Relaxed structures: IrCo2

Films of IrCo2 were cut with (001) or (100) faces. Each has the bulk's composition, and bare surfaces. Indices refer to the conventional cell of the ordered crystal (C2/m). On the hexagonal axes of the simpler crystal in which Co and Ir aren't told apart, (001) is of the type {10-11} and (100) is of the type {10-12}. The in-plane lattice was held at the bulk's, and all atoms relaxed.

IrCo2 (C2/m), spin-polarized, relaxed in r2SCAN (VASP):
{"group": "C2/m", "cell": {"a": 9.33, "b": 2.661, "c": 6.132, "beta": 106.29}, "sites": [["Co", "4i", 0.0285, 0, 0.277], ["Co", "4i", 0.1392, 0.5, 0.0305], ["Ir", "4i", 0.1847, 0.5, 0.634]]}

The (001) surface of IrCo2 (C2/m), 11.6 Å film, spin-polarized, relaxed in r2SCAN (VASP):
12
Lattice="2.6616 0 0 -1.3308 4.6641 0 0 0 22.9785" pbc="T T F"
Ir 0 3.883 6.47
Co 0 1.358 6.876
Co 1.331 2.794 8.354
Co 1.331 0.32 8.714
Co 0 1.771 10.196
Ir 1.331 3.908 10.689
Ir 1.331 0.912 12.289
Co 0 3.049 12.782
Co 1.331 4.5 14.264
Co 1.331 2.025 14.625
Co 0 3.462 16.102
Ir 0 0.937 16.508

The (100) surface of IrCo2 (C2/m), 8.9 Å film, spin-polarized, relaxed in r2SCAN (VASP):
12
Lattice="2.6616 0 0 0 6.1313 0 0 0 20.8792" pbc="T T F"
Ir 0 1.39 6.519
Co 0 5.052 7.102
Co 1.331 3.114 7.834
Co 1.331 0.5 8.417
Co 0 4.702 9.382
Ir 0 2.233 9.924
Ir 1.331 0.17 10.955
Co 1.331 3.832 11.497
Co 0 1.903 12.462
Co 0 5.42 13.045
Co 1.331 3.482 13.777
Ir 1.331 1.012 14.36

The (100) surface of IrCo2 (C2/m), 8.9 Å film, spin-polarized, relaxed in PBEsol (VASP):
12
Lattice="2.6057 0 0 0 6.0381 0 0 0 20.8792" pbc="T T F"
Ir 0 1.387 6.538
Co 0 4.955 7.099
Co 1.303 3.053 7.862
Co 1.303 0.489 8.425
Co 0 4.637 9.417
Ir 0 2.198 9.93
Ir 1.303 0.168 10.949
Co 1.303 3.767 11.462
Co 0 1.877 12.454
Co 0 5.351 13.018
Co 1.303 3.45 13.78
Ir 1.303 0.979 14.341
